Relaxed structures: HfSn2S6

In a sheet of HfSn2S6, a fraction x of the Hf atoms was replaced by Zr. Every composition used one cell of 18 atoms with 2 of these sites, and the atoms and the in-plane lattice relaxed.

A sheet of HfSn2S6, relaxed in PBE (GPAW):
18
Lattice="9.8021 0.0009 0 -1.3815 7.221 0 0 0 15.9504" pbc="T T F"
S 2.1 0.402 6.497
S 8.442 1.612 6.518
S 4.936 2.814 6.508
S 1.41 4.012 6.497
S 7.752 5.223 6.518
S 4.246 6.425 6.508
Hf 0 0 7.975
Sn 6.311 1.205 7.988
Sn 2.801 2.406 7.962
Hf -0.691 3.611 7.975
Sn 5.62 4.816 7.988
Sn 2.11 6.017 7.962
S 4.175 0.797 9.443
S 0.669 1.999 9.432
S 3.484 4.408 9.443
S -0.022 5.61 9.432
S 7.011 3.21 9.454
S 6.32 6.82 9.454

A sheet of HfZrSn4S12, relaxed in PBE (GPAW):
18
Lattice="9.8155 0.0011 0 -1.3833 7.2295 0 0 0 15.9764" pbc="T T F"
S 2.12 0.405 6.503
S 8.446 1.624 6.531
S 4.945 2.819 6.523
S 1.412 4.018 6.508
S 7.759 5.217 6.531
S 4.257 6.432 6.523
Zr 0 0 7.988
Sn 6.316 1.207 8.006
Sn 2.806 2.41 7.97
Hf -0.692 3.615 7.988
Sn 5.626 4.82 8.006
Sn 2.116 6.024 7.971
S 0.673 2.013 9.445
S -0.014 5.607 9.446
S 4.175 0.798 9.454
S 7.021 3.213 9.468
S 3.487 4.411 9.453
S 6.312 6.826 9.474

A sheet of ZrSn2S6, relaxed in PBE (GPAW):
18
Lattice="9.8301 0.0017 0 -1.3849 7.2374 0 0 0 15.9784" pbc="T T F"
S 2.123 0.406 6.502
S 8.455 1.614 6.532
S 4.959 2.823 6.526
S 1.431 4.025 6.502
S 7.763 5.233 6.532
S 4.266 6.441 6.526
Zr 0 0 7.989
Sn 6.323 1.207 8.013
Sn 2.814 2.413 7.966
Zr -0.692 3.619 7.989
Sn 5.631 4.826 8.013
Sn 2.122 6.032 7.966
S 0.682 2.006 9.446
S -0.01 5.625 9.446
S 4.179 0.798 9.452
S 7.015 3.214 9.476
S 3.487 4.417 9.452
S 6.322 6.833 9.476
